Relaxed structures: Mg6IrRh2Cu3

Hydrostatic pressure was applied to Mg6IrRh2Cu3. The atoms and the lattice relaxed at each pressure.

Mg6IrRh2Cu3 (C2/m), relaxed in r2SCAN (our DFT code):
{"group": "C2/m", "cell": {"a": 8.756, "b": 6.191, "c": 6.846, "beta": 106.41}, "sites": [["Cu", "2b", 0, 0.5, 0], ["Cu", "4i", 0.1648, 0, 0.6683], ["Ir", "2a", 0, 0, 0], ["Mg", "4e", 0.25, 0.25, 0], ["Mg", "8j", 0.0836, 0.2508, 0.3332], ["Rh", "4i", 0.1669, 0.5, 0.6656]]}

Mg6IrRh2Cu3 (C2/m), relaxed in PBEsol (our DFT code):
{"group": "C2/m", "cell": {"a": 8.72, "b": 6.198, "c": 6.812, "beta": 106.28}, "sites": [["Cu", "2b", 0, 0.5, 0], ["Cu", "4i", 0.1643, 0, 0.6686], ["Ir", "2a", 0, 0, 0], ["Mg", "4e", 0.25, 0.25, 0], ["Mg", "8j", 0.0839, 0.251, 0.3336], ["Rh", "4i", 0.1669, 0.5, 0.6661]]}

Mg6IrRh2Cu3 (C2/m), relaxed in r2SCAN+SOC (our DFT code):
{"group": "C2/m", "cell": {"a": 8.757, "b": 6.191, "c": 6.843, "beta": 106.33}, "sites": [["Cu", "2b", 0, 0.5, 0], ["Cu", "4i", 0.1646, 0, 0.6686], ["Ir", "2a", 0, 0, 0], ["Mg", "4e", 0.25, 0.25, 0], ["Mg", "8j", 0.0837, 0.251, 0.3334], ["Rh", "4i", 0.1671, 0.5, 0.6656]]}

Mg6IrRh2Cu3 (C2/m), relaxed in rMS-RPBEl (VASP):
{"group": "C2/m", "cell": {"a": 8.804, "b": 6.264, "c": 6.887, "beta": 106.49}, "sites": [["Cu", "2b", 0, 0.5, 0], ["Cu", "4i", 0.1656, 0, 0.6706], ["Ir", "2a", 0, 0, 0], ["Mg", "4e", 0.25, 0.25, 0], ["Mg", "8j", 0.0836, 0.2503, 0.3335], ["Rh", "4i", 0.1669, 0.5, 0.6661]]}

Mg6IrRh2Cu3 (C2/m), relaxed in HSE06 (our DFT code):
{"group": "C2/m", "cell": {"a": 8.773, "b": 6.233, "c": 6.855, "beta": 106.37}, "sites": [["Cu", "2b", 0, 0.5, 0], ["Cu", "4i", 0.1649, 0, 0.6687], ["Ir", "2a", 0, 0, 0], ["Mg", "4e", 0.25, 0.25, 0], ["Mg", "8j", 0.0832, 0.2508, 0.3331], ["Rh", "4i", 0.1675, 0.5, 0.6652]]}

Mg6IrRh2Cu3 (C2/m), relaxed in BLYP (SIESTA):
{"group": "C2/m", "cell": {"a": 8.968, "b": 6.295, "c": 7.033, "beta": 106.92}, "sites": [["Cu", "2b", 0, 0.5, 0], ["Cu", "4i", 0.1652, 0, 0.6683], ["Ir", "2a", 0, 0, 0], ["Mg", "4e", 0.25, 0.25, 0], ["Mg", "8j", 0.0831, 0.2504, 0.3328], ["Rh", "4i", 0.1667, 0.5, 0.6647]]}

Mg6IrRh2Cu3 (C2/m), at 3 GPa, relaxed in r2SCAN (our DFT code):
{"group": "C2/m", "cell": {"a": 8.678, "b": 6.139, "c": 6.782, "beta": 106.35}, "sites": [["Cu", "2b", 0, 0.5, 0], ["Cu", "4i", 0.1648, 0, 0.6683], ["Ir", "2a", 0, 0, 0], ["Mg", "4e", 0.25, 0.25, 0], ["Mg", "8j", 0.0836, 0.2509, 0.3335], ["Rh", "4i", 0.167, 0.5, 0.6657]]}

Mg6IrRh2Cu3 (C2/m), at 3 GPa, relaxed in PBEsol (our DFT code):
{"group": "C2/m", "cell": {"a": 8.642, "b": 6.146, "c": 6.748, "beta": 106.21}, "sites": [["Cu", "2b", 0, 0.5, 0], ["Cu", "4i", 0.1643, 0, 0.6685], ["Ir", "2a", 0, 0, 0], ["Mg", "4e", 0.25, 0.25, 0], ["Mg", "8j", 0.084, 0.2512, 0.3338], ["Rh", "4i", 0.167, 0.5, 0.6661]]}

Mg6IrRh2Cu3 (C2/m), at 3 GPa, relaxed in r2SCAN+SOC (our DFT code):
{"group": "C2/m", "cell": {"a": 8.681, "b": 6.136, "c": 6.781, "beta": 106.27}, "sites": [["Cu", "2b", 0, 0.5, 0], ["Cu", "4i", 0.1646, 0, 0.6685], ["Ir", "2a", 0, 0, 0], ["Mg", "4e", 0.25, 0.25, 0], ["Mg", "8j", 0.0837, 0.2511, 0.3336], ["Rh", "4i", 0.1671, 0.5, 0.6657]]}

Mg6IrRh2Cu3 (C2/m), at 3 GPa, relaxed in HSE06 (our DFT code):
{"group": "C2/m", "cell": {"a": 8.687, "b": 6.185, "c": 6.782, "beta": 106.25}, "sites": [["Cu", "2b", 0, 0.5, 0], ["Cu", "4i", 0.1649, 0, 0.6686], ["Ir", "2a", 0, 0, 0], ["Mg", "4e", 0.25, 0.25, 0], ["Mg", "8j", 0.0833, 0.251, 0.3333], ["Rh", "4i", 0.1675, 0.5, 0.6653]]}

Mg6IrRh2Cu3 (C2/m), at 6 GPa, relaxed in r2SCAN (our DFT code):
{"group": "C2/m", "cell": {"a": 8.61, "b": 6.091, "c": 6.726, "beta": 106.29}, "sites": [["Cu", "2b", 0, 0.5, 0], ["Cu", "4i", 0.1647, 0, 0.6682], ["Ir", "2a", 0, 0, 0], ["Mg", "4e", 0.25, 0.25, 0], ["Mg", "8j", 0.0838, 0.2511, 0.3337], ["Rh", "4i", 0.167, 0.5, 0.6658]]}

Mg6IrRh2Cu3 (C2/m), at 6 GPa, relaxed in PBEsol (our DFT code):
{"group": "C2/m", "cell": {"a": 8.573, "b": 6.101, "c": 6.689, "beta": 106.11}, "sites": [["Cu", "2b", 0, 0.5, 0], ["Cu", "4i", 0.1643, 0, 0.6684], ["Ir", "2a", 0, 0, 0], ["Mg", "4e", 0.25, 0.25, 0], ["Mg", "8j", 0.084, 0.2514, 0.3339], ["Rh", "4i", 0.167, 0.5, 0.6662]]}

Mg6IrRh2Cu3 (C2/m), at 6 GPa, relaxed in r2SCAN+SOC (our DFT code):
{"group": "C2/m", "cell": {"a": 8.615, "b": 6.084, "c": 6.727, "beta": 106.23}, "sites": [["Cu", "2b", 0, 0.5, 0], ["Cu", "4i", 0.1646, 0, 0.6684], ["Ir", "2a", 0, 0, 0], ["Mg", "4e", 0.25, 0.25, 0], ["Mg", "8j", 0.0838, 0.2512, 0.3338], ["Rh", "4i", 0.1671, 0.5, 0.6658]]}

Mg6IrRh2Cu3 (C2/m), at 6 GPa, relaxed in HSE06 (our DFT code):
{"group": "C2/m", "cell": {"a": 8.613, "b": 6.138, "c": 6.721, "beta": 106.17}, "sites": [["Cu", "2b", 0, 0.5, 0], ["Cu", "4i", 0.1649, 0, 0.6685], ["Ir", "2a", 0, 0, 0], ["Mg", "4e", 0.25, 0.25, 0], ["Mg", "8j", 0.0834, 0.2512, 0.3335], ["Rh", "4i", 0.1676, 0.5, 0.6654]]}

Mg6IrRh2Cu3 (C2/m), at 12 GPa, relaxed in r2SCAN (our DFT code):
{"group": "C2/m", "cell": {"a": 8.494, "b": 6.005, "c": 6.632, "beta": 106.2}, "sites": [["Cu", "2b", 0, 0.5, 0], ["Cu", "4i", 0.1647, 0, 0.668], ["Ir", "2a", 0, 0, 0], ["Mg", "4e", 0.25, 0.25, 0], ["Mg", "8j", 0.0839, 0.2513, 0.334], ["Rh", "4i", 0.167, 0.5, 0.6659]]}

Mg6IrRh2Cu3 (C2/m), at 12 GPa, relaxed in PBEsol (our DFT code):
{"group": "C2/m", "cell": {"a": 8.456, "b": 6.016, "c": 6.593, "beta": 106.0}, "sites": [["Cu", "2b", 0, 0.5, 0], ["Cu", "4i", 0.1643, 0, 0.6681], ["Ir", "2a", 0, 0, 0], ["Mg", "4e", 0.25, 0.25, 0], ["Mg", "8j", 0.0841, 0.2516, 0.3342], ["Rh", "4i", 0.1671, 0.5, 0.6663]]}

Mg6IrRh2Cu3 (C2/m), at 12 GPa, relaxed in r2SCAN+SOC (our DFT code):
{"group": "C2/m", "cell": {"a": 8.502, "b": 5.994, "c": 6.636, "beta": 106.15}, "sites": [["Cu", "2b", 0, 0.5, 0], ["Cu", "4i", 0.1645, 0, 0.6682], ["Ir", "2a", 0, 0, 0], ["Mg", "4e", 0.25, 0.25, 0], ["Mg", "8j", 0.084, 0.2515, 0.3341], ["Rh", "4i", 0.1672, 0.5, 0.666]]}

Mg6IrRh2Cu3 (C2/m), at 12 GPa, relaxed in rMS-RPBEl (VASP):
{"group": "C2/m", "cell": {"a": 8.512, "b": 6.087, "c": 6.643, "beta": 106.15}, "sites": [["Cu", "2b", 0, 0.5, 0], ["Cu", "4i", 0.1636, 0, 0.6678], ["Ir", "2a", 0, 0, 0], ["Mg", "4e", 0.25, 0.25, 0], ["Mg", "8j", 0.0843, 0.2516, 0.3338], ["Rh", "4i", 0.167, 0.5, 0.6665]]}

Mg6IrRh2Cu3 (C2/m), at 12 GPa, relaxed in HSE06 (our DFT code):
{"group": "C2/m", "cell": {"a": 8.487, "b": 6.058, "c": 6.617, "beta": 106.06}, "sites": [["Cu", "2b", 0, 0.5, 0], ["Cu", "4i", 0.1649, 0, 0.6683], ["Ir", "2a", 0, 0, 0], ["Mg", "4e", 0.25, 0.25, 0], ["Mg", "8j", 0.0835, 0.2514, 0.3338], ["Rh", "4i", 0.1676, 0.5, 0.6656]]}

Mg6IrRh2Cu3 (C2/m), at 12 GPa, relaxed in BLYP (SIESTA):
{"group": "C2/m", "cell": {"a": 8.668, "b": 6.084, "c": 6.79, "beta": 106.76}, "sites": [["Cu", "2b", 0, 0.5, 0], ["Cu", "4i", 0.1649, 0, 0.6675], ["Ir", "2a", 0, 0, 0], ["Mg", "4e", 0.25, 0.25, 0], ["Mg", "8j", 0.0836, 0.2511, 0.3337], ["Rh", "4i", 0.1669, 0.5, 0.6655]]}
